Relaxed structures: CaZnGe

In CaZnGe, every Zn atom was replaced by Mg, Cu or In. Each began in the structure of CaZnGe, and the atoms and the lattice relaxed within its symmetry.

CaZnGe (P63/mmc), relaxed in LDA (VASP):
{"group": "P6_3/mmc", "cell": {"a": 4.201, "c": 7.899}, "sites": [["Ca", "2a", 0, 0, 0], ["Ge", "2d", "1/3", "2/3", 0.75], ["Zn", "2c", "1/3", "2/3", 0.25]]}

CaZnGe (P63/mmc), relaxed in GAM (VASP) (doubtful: it relaxed to a cell whose proportions differ from the given one's by over 8%):
{"group": "P6_3/mmc", "cell": {"a": 4.508, "c": 7.533}, "sites": [["Ca", "2a", 0, 0, 0], ["Ge", "2d", "1/3", "2/3", 0.75], ["Zn", "2c", "1/3", "2/3", 0.25]]}

CaZnGe (P63/mmc), relaxed in HISS (our DFT code):
{"group": "P6_3/mmc", "cell": {"a": 4.277, "c": 8.299}, "sites": [["Ca", "2a", 0, 0, 0], ["Ge", "2d", "1/3", "2/3", 0.75], ["Zn", "2c", "1/3", "2/3", 0.25]]}

CaMgGe (P63/mmc), unstable to distortion according to a learned potential, relaxed in GAM (VASP) (doubtful: it relaxed to a cell whose proportions differ from the given one's by over 8%):
{"group": "P6_3/mmc", "cell": {"a": 4.871, "c": 6.941}, "sites": [["Ca", "2a", 0, 0, 0], ["Ge", "2d", "1/3", "2/3", 0.75], ["Mg", "2c", "1/3", "2/3", 0.25]]}

CaMgGe (P63/mmc), unstable to distortion according to a learned potential, relaxed in r2SCAN (our DFT code):
{"group": "P6_3/mmc", "cell": {"a": 4.598, "c": 7.645}, "sites": [["Ca", "2a", 0, 0, 0], ["Ge", "2d", "1/3", "2/3", 0.75], ["Mg", "2c", "1/3", "2/3", 0.25]]}

CaMgGe (P63/mmc), unstable to distortion according to a learned potential, relaxed in HSE06 (our DFT code):
{"group": "P6_3/mmc", "cell": {"a": 4.613, "c": 7.665}, "sites": [["Ca", "2a", 0, 0, 0], ["Ge", "2d", "1/3", "2/3", 0.75], ["Mg", "2c", "1/3", "2/3", 0.25]]}

CaMgGe (P63/mmc), unstable to distortion according to a learned potential, relaxed in HISS (our DFT code):
{"group": "P6_3/mmc", "cell": {"a": 4.593, "c": 7.733}, "sites": [["Ca", "2a", 0, 0, 0], ["Ge", "2d", "1/3", "2/3", 0.75], ["Mg", "2c", "1/3", "2/3", 0.25]]}

CaMgGe (P63/mmc), unstable to distortion according to a learned potential, relaxed in LDA (CP2K):
{"group": "P6_3/mmc", "cell": {"a": 4.584, "c": 7.37}, "sites": [["Ca", "2a", 0, 0, 0], ["Ge", "2d", "1/3", "2/3", 0.75], ["Mg", "2c", "1/3", "2/3", 0.25]]}

CaCuGe (P63/mmc), relaxed in PBEsol (our DFT code):
{"group": "P6_3/mmc", "cell": {"a": 4.206, "c": 7.621}, "sites": [["Ca", "2a", 0, 0, 0], ["Cu", "2c", "1/3", "2/3", 0.25], ["Ge", "2d", "1/3", "2/3", 0.75]]}

CaCuGe (P63/mmc), relaxed in GAM (VASP) (doubtful: it relaxed to a cell whose proportions differ from the given one's by over 8%):
{"group": "P6_3/mmc", "cell": {"a": 4.514, "c": 6.938}, "sites": [["Ca", "2a", 0, 0, 0], ["Cu", "2c", "1/3", "2/3", 0.25], ["Ge", "2d", "1/3", "2/3", 0.75]]}

CaCuGe (P63/mmc), relaxed in r2SCAN (our DFT code) (doubtful: it relaxed to a cell whose proportions differ from the given one's by over 8%):
{"group": "P6_3/mmc", "cell": {"a": 4.103, "c": 8.539}, "sites": [["Ca", "2a", 0, 0, 0], ["Cu", "2c", "1/3", "2/3", 0.25], ["Ge", "2d", "1/3", "2/3", 0.75]]}

CaCuGe (P63/mmc), relaxed in HSE06 (our DFT code):
{"group": "P6_3/mmc", "cell": {"a": 4.2, "c": 8.207}, "sites": [["Ca", "2a", 0, 0, 0], ["Cu", "2c", "1/3", "2/3", 0.25], ["Ge", "2d", "1/3", "2/3", 0.75]]}

CaCuGe (P63/mmc), relaxed in HISS (our DFT code) (doubtful: it relaxed to a cell whose proportions differ from the given one's by over 8%):
{"group": "P6_3/mmc", "cell": {"a": 4.192, "c": 8.223}, "sites": [["Ca", "2a", 0, 0, 0], ["Cu", "2c", "1/3", "2/3", 0.25], ["Ge", "2d", "1/3", "2/3", 0.75]]}

CaCuGe (P63/mmc), relaxed in LDA (CP2K) (doubtful: it relaxed to a cell whose proportions differ from the given one's by over 8%):
{"group": "P6_3/mmc", "cell": {"a": 4.076, "c": 8.153}, "sites": [["Ca", "2a", 0, 0, 0], ["Cu", "2c", "1/3", "2/3", 0.25], ["Ge", "2d", "1/3", "2/3", 0.75]]}

CaInGe (P63/mmc), unstable to distortion according to a learned potential, relaxed in LDA (VASP):
{"group": "P6_3/mmc", "cell": {"a": 4.826, "c": 6.611}, "sites": [["Ca", "2a", 0, 0, 0], ["Ge", "2d", "1/3", "2/3", 0.75], ["In", "2c", "1/3", "2/3", 0.25]]}

CaInGe (P63/mmc), unstable to distortion according to a learned potential, relaxed in GAM (VASP):
{"group": "P6_3/mmc", "cell": {"a": 5.127, "c": 6.758}, "sites": [["Ca", "2a", 0, 0, 0], ["Ge", "2d", "1/3", "2/3", 0.75], ["In", "2c", "1/3", "2/3", 0.25]]}

CaInGe (P63/mmc), unstable to distortion according to a learned potential, relaxed in r2SCAN (our DFT code):
{"group": "P6_3/mmc", "cell": {"a": 4.894, "c": 6.942}, "sites": [["Ca", "2a", 0, 0, 0], ["Ge", "2d", "1/3", "2/3", 0.75], ["In", "2c", "1/3", "2/3", 0.25]]}

CaInGe (P63/mmc), unstable to distortion according to a learned potential, relaxed in HSE06 (our DFT code):
{"group": "P6_3/mmc", "cell": {"a": 4.916, "c": 6.988}, "sites": [["Ca", "2a", 0, 0, 0], ["Ge", "2d", "1/3", "2/3", 0.75], ["In", "2c", "1/3", "2/3", 0.25]]}

CaInGe (P63/mmc), unstable to distortion according to a learned potential, relaxed in HISS (our DFT code):
{"group": "P6_3/mmc", "cell": {"a": 4.895, "c": 7.002}, "sites": [["Ca", "2a", 0, 0, 0], ["Ge", "2d", "1/3", "2/3", 0.75], ["In", "2c", "1/3", "2/3", 0.25]]}

CaMgGe (P63/mmc), held on the lattice of CaZnGe, relaxed in PBEsol (our DFT code):
{"group": "P6_3/mmc", "cell": {"a": 4.247, "c": 8.054}, "sites": [["Ca", "2a", 0, 0, 0], ["Ge", "2d", "1/3", "2/3", 0.75], ["Mg", "2c", "1/3", "2/3", 0.25]]}

CaMgGe (P63/mmc), held on the lattice of CaZnGe, relaxed in GAM (VASP) (doubtful: it relaxed to a cell whose proportions differ from the given one's by over 8%):
{"group": "P6_3/mmc", "cell": {"a": 4.508, "c": 7.534}, "sites": [["Ca", "2a", 0, 0, 0], ["Ge", "2d", "1/3", "2/3", 0.75], ["Mg", "2c", "1/3", "2/3", 0.25]]}

CaMgGe (P63/mmc), held on the lattice of CaZnGe, relaxed in r2SCAN (our DFT code):
{"group": "P6_3/mmc", "cell": {"a": 4.257, "c": 8.261}, "sites": [["Ca", "2a", 0, 0, 0], ["Ge", "2d", "1/3", "2/3", 0.75], ["Mg", "2c", "1/3", "2/3", 0.25]]}

CaMgGe (P63/mmc), held on the lattice of CaZnGe, relaxed in HSE06 (our DFT code):
{"group": "P6_3/mmc", "cell": {"a": 4.3, "c": 8.255}, "sites": [["Ca", "2a", 0, 0, 0], ["Ge", "2d", "1/3", "2/3", 0.75], ["Mg", "2c", "1/3", "2/3", 0.25]]}

CaMgGe (P63/mmc), held on the lattice of CaZnGe, relaxed in HISS (our DFT code):
{"group": "P6_3/mmc", "cell": {"a": 4.277, "c": 8.301}, "sites": [["Ca", "2a", 0, 0, 0], ["Ge", "2d", "1/3", "2/3", 0.75], ["Mg", "2c", "1/3", "2/3", 0.25]]}

CaMgGe (P63/mmc), held on the lattice of CaZnGe, relaxed in LDA (CP2K):
{"group": "P6_3/mmc", "cell": {"a": 4.194, "c": 8.005}, "sites": [["Ca", "2a", 0, 0, 0], ["Ge", "2d", "1/3", "2/3", 0.75], ["Mg", "2c", "1/3", "2/3", 0.25]]}
